Relaxed structures: CrMnP2

In CrMnP2, every Cr atom was replaced by Fe or Mo. Each began in the structure of CrMnP2, and the atoms and the lattice relaxed within its symmetry.

MoMnP2 (P-3m1), spin-polarized, unstable to distortion according to a learned potential, relaxed in PBE (VASP):
{"group": "P-3m1", "cell": {"a": 3.23, "c": 6.004}, "sites": [["Mn", "1a", 0, 0, 0], ["Mo", "1b", 0, 0, 0.5], ["P", "2d", "1/3", "2/3", 0.2298]]}

MoMnP2 (P-3m1), held on the lattice of CrMnP2, spin-polarized, relaxed in PBE (VASP):
{"group": "P-3m1", "cell": {"a": 3.146, "c": 5.791}, "sites": [["Mn", "1a", 0, 0, 0], ["Mo", "1b", 0, 0, 0.5], ["P", "2d", "1/3", "2/3", 0.2264]]}
